Relaxed structures: In7GaSe5S3

Sheets with different numbers of layers were taken from layered In7GaSe5S3, stacked as in the bulk. Each sheet stands free in vacuum, and its atoms and in-plane lattice relaxed.

In7GaSe5S3 (Pm), relaxed in rVV10:
{"group": "Pm", "cell": {"a": 9.483, "b": 4.014, "c": 12.387, "beta": 102.2}, "sites": [["Ga", "1a", 0.2218, 0, 0.8825], ["In", "1a", 0.007, 0, 0.9929], ["In", "1a", 0.4994, 0, 0.4984], ["In", "1a", 0.7321, 0, 0.3869], ["In", "1b", 0.2481, 0.5, 0.2569], ["In", "1b", 0.4733, 0.5, 0.1394], ["In", "1b", 0.7459, 0.5, 0.7543], ["In", "1b", 0.9718, 0.5, 0.638], ["S", "1a", 0.2378, 0, 0.3854], ["S", "1a", 0.7418, 0, 0.8838], ["S", "1b", 0.9072, 0.5, 0.4252], ["Se", "1a", 0.1639, 0, 0.6751], ["Se", "1a", 0.6659, 0, 0.1649], ["Se", "1b", 0.391, 0.5, 0.9163], ["Se", "1b", 0.474, 0.5, 0.637], ["Se", "1b", 0.9804, 0.5, 0.1321]]}

A sheet of In7GaSe5S3 (Pm), 1 layer, relaxed in r2SCAN+D3(BJ):
16
Lattice="3.9228 0 0 0 13.5975 0 0 0 18.4781" pbc="T T F"
Se 1.961 7.93 6.493
Se 1.961 1.099 6.649
S 0 4.541 6.684
S 0 11.377 6.713
In 1.961 3.439 7.836
In 0 6.791 7.828
In 1.961 10.217 7.794
In 0 13.564 7.998
In 1.961 3.419 10.613
In 0 6.839 10.623
In 1.961 10.214 10.571
Ga 0 13.546 10.631
Se 1.961 1.015 11.734
S 1.961 7.979 11.752
Se 0 11.419 11.853
Se 0 4.556 11.955

A sheet of In7GaSe5S3 (Pm), 1 layer, relaxed in rVV10:
16
Lattice="3.9965 0 0 0 13.8481 0 0 0 18.4781" pbc="T T F"
Se 1.998 8.076 6.439
Se 1.998 1.122 6.593
S 0 4.626 6.648
S 0 11.588 6.674
In 1.998 3.502 7.816
In 0 6.919 7.804
In 1.998 10.406 7.769
In 0 13.819 7.971
In 1.998 3.479 10.639
In 0 6.965 10.644
In 1.998 10.397 10.591
Ga 0 13.798 10.651
Se 1.998 1.033 11.791
S 1.998 8.124 11.791
Se 0 11.625 11.9
Se 0 4.642 12.006

A sheet of In7GaSe5S3 (Pm), 2 layers, relaxed in r2SCAN+D3(BJ):
32
Lattice="3.9255 0 0 0 13.6087 0 0 0 26.7273" pbc="T T F"
Se 1.963 7.936 6.455
Se 1.963 1.101 6.604
S 0 4.555 6.644
S 0 11.389 6.682
In 1.963 3.444 7.785
In 0 6.804 7.795
In 1.963 10.223 7.754
In 0 13.583 7.957
In 1.963 10.211 10.529
In 1.963 3.421 10.559
In 0 6.851 10.593
Ga 0 13.565 10.591
Se 1.963 1.024 11.692
S 1.963 7.987 11.729
Se 0 11.426 11.793
Se 0 4.556 11.894
Se 1.963 12.502 14.827
Se 1.963 5.676 14.942
S 0 2.343 14.994
S 0 9.126 14.958
In 1.963 1.195 16.089
In 1.963 8.025 16.107
In 0 11.356 16.145
In 0 4.534 16.278
In 1.963 1.191 18.866
Ga 0 4.517 18.911
In 1.963 8.001 18.888
In 0 11.411 18.935
Se 1.963 5.591 20.003
S 1.963 12.564 20.049
Se 0 2.398 20.146
Se 0 9.119 20.247

A sheet of In7GaSe5S3 (Pm), 2 layers, relaxed in rVV10:
32
Lattice="4.0047 0 0 0 13.8784 0 0 0 26.7273" pbc="T T F"
Se 2.002 8.09 6.433
Se 2.002 1.122 6.578
S 0 4.649 6.637
S 0 11.614 6.676
In 2.002 3.512 7.787
In 0 6.94 7.804
In 2.002 10.422 7.757
In 0 13.855 7.959
In 2.002 3.487 10.607
In 0 6.989 10.65
In 2.002 10.406 10.578
Ga 0 13.836 10.641
Se 2.002 1.05 11.776
S 2.002 8.143 11.804
Se 0 11.645 11.866
Se 0 4.644 11.969
Se 2.002 12.748 14.755
S 0 2.389 14.923
Se 2.002 5.792 14.855
S 0 9.312 14.885
In 2.002 1.22 16.037
In 2.002 8.187 16.048
In 0 11.579 16.102
In 0 4.628 16.221
In 2.002 1.213 18.862
Ga 0 4.61 18.9
In 2.002 8.159 18.879
In 0 11.638 18.936
Se 2.002 5.705 20.023
S 2.002 12.814 20.061
Se 0 2.444 20.164
Se 0 9.298 20.268
